Relaxed structures: In2Ga2Se3Te

In In2Ga2Se3Te, a fraction x of the Ga atoms was replaced by Al. Every composition used one cell of 8 atoms with 2 of these sites, and the atoms and the lattice relaxed.

In2Ga2Se3Te (Pm), relaxed in r2SCAN+D3(BJ) (VASP):
{"group": "Pm", "cell": {"a": 6.854, "b": 3.943, "c": 8.752, "beta": 105.02}, "sites": [["Ga", "1a", 0.1095, 0, 0.3416], ["Ga", "1b", 0.505, 0.5, 0.0016], ["In", "1a", 0.0078, 0, 0.0334], ["In", "1b", 0.606, 0.5, 0.3113], ["Se", "1a", 0.6212, 0, 0.8767], ["Se", "1a", 0.8292, 0, 0.4692], ["Se", "1b", 0.3145, 0.5, 0.4652], ["Te", "1b", 0.1223, 0.5, 0.8473]]}

In2Ga2Se3Te (Pm), relaxed in rev-vdW-DF2 (VASP):
{"group": "Pm", "cell": {"a": 6.917, "b": 3.98, "c": 8.681, "beta": 105.27}, "sites": [["Ga", "1a", 0.1108, 0, 0.346], ["Ga", "1b", 0.5035, 0.5, 0.9972], ["In", "1a", 0.0071, 0, 0.0321], ["In", "1b", 0.6069, 0.5, 0.3126], ["Se", "1a", 0.6198, 0, 0.869], ["Se", "1a", 0.8301, 0, 0.4759], ["Se", "1b", 0.3181, 0.5, 0.4722], ["Te", "1b", 0.119, 0.5, 0.8413]]}

In2Ga2Se3Te (Pm), relaxed in HSE06+D3(BJ) (VASP):
{"group": "Pm", "cell": {"a": 6.782, "b": 3.897, "c": 8.493, "beta": 105.27}, "sites": [["Ga", "1a", 0.1111, 0, 0.3476], ["Ga", "1b", 0.504, 0.5, 0.9959], ["In", "1a", 0.0059, 0, 0.0312], ["In", "1b", 0.6074, 0.5, 0.3139], ["Se", "1a", 0.6191, 0, 0.8659], ["Se", "1a", 0.8301, 0, 0.4783], ["Se", "1b", 0.3193, 0.5, 0.4741], ["Te", "1b", 0.1186, 0.5, 0.8393]]}

In2AlGaSe3Te (Pm), relaxed in rev-vdW-DF2 (VASP):
{"group": "Pm", "cell": {"a": 6.886, "b": 3.96, "c": 8.747, "beta": 105.15}, "sites": [["Al", "1a", 0.1137, 0, 0.3568], ["Ga", "1b", 0.4989, 0.5, 0.9901], ["In", "1a", 0.0113, 0, 0.0401], ["In", "1b", 0.6069, 0.5, 0.3038], ["Se", "1a", 0.6231, 0, 0.8689], ["Se", "1a", 0.828, 0, 0.4737], ["Se", "1b", 0.3198, 0.5, 0.4707], ["Te", "1b", 0.1137, 0.5, 0.8419]]}

In2AlGaSe3Te (Pm), relaxed in HSE06+D3(BJ) (VASP):
{"group": "Pm", "cell": {"a": 6.759, "b": 3.886, "c": 8.53, "beta": 105.2}, "sites": [["Al", "1a", 0.1138, 0, 0.3575], ["Ga", "1b", 0.5004, 0.5, 0.99], ["In", "1a", 0.0089, 0, 0.0371], ["In", "1b", 0.6076, 0.5, 0.3071], ["Se", "1a", 0.6212, 0, 0.8652], ["Se", "1a", 0.8283, 0, 0.4769], ["Se", "1b", 0.321, 0.5, 0.4732], ["Te", "1b", 0.1141, 0.5, 0.8393]]}

In2Al2Se3Te (Pm), relaxed in HSE06+D3(BJ) (VASP):
{"group": "Pm", "cell": {"a": 6.74, "b": 3.877, "c": 8.581, "beta": 105.07}, "sites": [["Al", "1a", 0.1137, 0, 0.3614], ["Al", "1b", 0.4988, 0.5, 0.9821], ["In", "1a", 0.014, 0, 0.0423], ["In", "1b", 0.6068, 0.5, 0.303], ["Se", "1a", 0.6231, 0, 0.8671], ["Se", "1a", 0.8257, 0, 0.4766], ["Se", "1b", 0.3221, 0.5, 0.4736], ["Te", "1b", 0.1112, 0.5, 0.8401]]}
